Crystal record: V2WHfN4 (P3m1)

V2WHfN4 was built from Cr2WMoN4 (P3m1; itself made from MoN by substitution) by replacing Mo by Hf, then replacing Cr by V.

The geometry is from PBEsol (VASP, 520 eV cutoff) under symmetry constraints. Values from the machine-learned potential PET-OMat-S follow a separate relaxation.

Computing times, on virtual CPUs of a shared server
Method | k-points | One run
PBEsol (VASP) | 12×12×2 | 2.2 min on 12 CPUs
PET-OMat-S | n/a | under 1 s on 1 CPU
One run is the wall time to compute the 16-atom cell from scratch, at fixed geometry with those k-points, plus any analysis of its bands, orbitals and charges, which differs between methods.

The density of states is a broadened average over interpolated bands, and can be 20% or more from the value at the Fermi level itself.

The crystal is trigonal (P3m1). Its primitive cell in extended XYZ format, in Å:
16
Lattice="-1.4192 -2.4581 0 2.8384 0 0 0 0 22.0705" pbc="T T T"
N 1.419 -0.819 4.098
N 0 -1.639 7.173
N 0 -1.639 9.721
N 1.419 -0.819 1.584
N 1.419 -0.819 15.101
N 0 -1.639 17.774
N 0 -1.639 20.486
N 1.419 -0.819 12.358
V 0 0 2.838
V 0 0 8.426
V 0 0 16.428
V 0 0 10.993
Hf 0 0 5.63
Hf 0 0 0.052
W 0 0 13.722
W 0 0 19.144

Method | Formation energy (eV/atom) | Volume per atom (Å³) | Bulk modulus (GPa) | Density of states within 0.4 eV of E_F (states/eV per atom)
PBEsol | −1.132 | 9.62 | n/a | 0.38
PET-OMat-S | −0.985 | 9.89 | 308 | n/a

It has no band gap in PBEsol.

At 0 K, PET-OMat-S finds it unstable, with imaginary vibration in a supercell of 64 atoms (down to 85i cm⁻¹).